Relaxed structures: Am4AsP3

In Am4AsP3, every Am atom was replaced by Zr, Sn or Lu. Each began in the structure of Am4AsP3, and the atoms and the lattice relaxed within its symmetry.

Am4AsP3 (Pm-3m), spin-polarized, relaxed in r2SCAN:
{"group": "Pm-3m", "cell": {"a": 5.828}, "sites": [["Am", "1a", 0, 0, 0], ["Am", "3c", 0, 0.5, 0.5], ["As", "1b", 0.5, 0.5, 0.5], ["P", "3d", 0, 0, 0.5]]}

Zr4AsP3 (Pm-3m), relaxed in r2SCAN:
{"group": "Pm-3m", "cell": {"a": 5.335}, "sites": [["As", "1b", 0.5, 0.5, 0.5], ["P", "3d", 0, 0, 0.5], ["Zr", "1a", 0, 0, 0], ["Zr", "3c", 0, 0.5, 0.5]]}

Sn4AsP3 (Pm-3m), relaxed in PBEsol:
{"group": "Pm-3m", "cell": {"a": 5.566}, "sites": [["As", "1b", 0.5, 0.5, 0.5], ["P", "3d", 0, 0, 0.5], ["Sn", "1a", 0, 0, 0], ["Sn", "3c", 0, 0.5, 0.5]]}

Sn4AsP3 (Pm-3m), relaxed in r2SCAN:
{"group": "Pm-3m", "cell": {"a": 5.604}, "sites": [["As", "1b", 0.5, 0.5, 0.5], ["P", "3d", 0, 0, 0.5], ["Sn", "1a", 0, 0, 0], ["Sn", "3c", 0, 0.5, 0.5]]}

Lu4AsP3 (Pm-3m), relaxed in r2SCAN:
{"group": "Pm-3m", "cell": {"a": 5.559}, "sites": [["As", "1b", 0.5, 0.5, 0.5], ["Lu", "1a", 0, 0, 0], ["Lu", "3c", 0, 0.5, 0.5], ["P", "3d", 0, 0, 0.5]]}

Zr4AsP3 (Pm-3m), held on the lattice of Am4AsP3, relaxed in PBEsol:
{"group": "Pm-3m", "cell": {"a": 5.679}, "sites": [["As", "1b", 0.5, 0.5, 0.5], ["P", "3d", 0, 0, 0.5], ["Zr", "1a", 0, 0, 0], ["Zr", "3c", 0, 0.5, 0.5]]}

Zr4AsP3 (Pm-3m), held on the lattice of Am4AsP3, relaxed in r2SCAN:
{"group": "Pm-3m", "cell": {"a": 5.828}, "sites": [["As", "1b", 0.5, 0.5, 0.5], ["P", "3d", 0, 0, 0.5], ["Zr", "1a", 0, 0, 0], ["Zr", "3c", 0, 0.5, 0.5]]}
